Relaxed structures: WGe2SiO8

In WGe2SiO8, every W atom was replaced by Zr, Hf or Pb. Each began in the structure of WGe2SiO8, and the atoms and the lattice relaxed within its symmetry.

PbGe2SiO8 (Cmm2), held on the lattice of WGe2SiO8, relaxed in PBEsol:
{"group": "Cmm2", "cell": {"a": 6.195, "b": 6.269, "c": 5.981}, "sites": [["Ge", "2a", 0, 0, 0.0055], ["Ge", "2b", 0, 0.5, 0.7611], ["O", "4d", 0.2041, 0, 0.7756], ["O", "4d", 0.2154, 0, 0.2251], ["O", "4e", 0, 0.3069, 0.0115], ["O", "4e", 0, 0.3283, 0.4874], ["Pb", "2a", 0, 0, 0.4959], ["Si", "2b", 0, 0.5, 0.2382]]}
